Relaxed structures: Mg3CdSn2O6

In Mg3CdSn2O6, every Mg atom was replaced by Cu or Zn. Each began in the structure of Mg3CdSn2O6, and the atoms and the lattice relaxed within its symmetry.

Cu3CdSn2O6 (P4mm), unstable to distortion according to a learned potential, relaxed in rev-vdW-DF2 (VASP):
{"group": "P4mm", "cell": {"a": 3.929, "c": 10.104}, "sites": [["Cd", "1a", 0, 0, 0.098], ["Cu", "1b", 0.5, 0.5, 0.254], ["Cu", "1b", 0.5, 0.5, 0.6451], ["Cu", "1b", 0.5, 0.5, 0.9693], ["O", "2c", 0, 0.5, 0.2814], ["O", "2c", 0, 0.5, 0.6782], ["O", "2c", 0, 0.5, 0.9592], ["Sn", "1a", 0, 0, 0.4096], ["Sn", "1a", 0, 0, 0.7864]]}

Zn3CdSn2O6 (P4mm), unstable to distortion according to a learned potential, relaxed in r2SCAN+rVV10 (VASP):
{"group": "P4mm", "cell": {"a": 3.933, "c": 11.71}, "sites": [["Cd", "1a", 0, 0, 0.0914], ["O", "2c", 0, 0.5, 0.0117], ["O", "2c", 0, 0.5, 0.2909], ["O", "2c", 0, 0.5, 0.6578], ["Sn", "1a", 0, 0, 0.3877], ["Sn", "1a", 0, 0, 0.7529], ["Zn", "1b", 0.5, 0.5, 0.2447], ["Zn", "1b", 0.5, 0.5, 0.6231], ["Zn", "1b", 0.5, 0.5, 0.9795]]}

Zn3CdSn2O6 (P4mm), unstable to distortion according to a learned potential, relaxed in rev-vdW-DF2 (VASP):
{"group": "P4mm", "cell": {"a": 3.975, "c": 11.739}, "sites": [["Cd", "1a", 0, 0, 0.089], ["O", "2c", 0, 0.5, 0.0085], ["O", "2c", 0, 0.5, 0.294], ["O", "2c", 0, 0.5, 0.6563], ["Sn", "1a", 0, 0, 0.3917], ["Sn", "1a", 0, 0, 0.7529], ["Zn", "1b", 0.5, 0.5, 0.2496], ["Zn", "1b", 0.5, 0.5, 0.6212], ["Zn", "1b", 0.5, 0.5, 0.978]]}
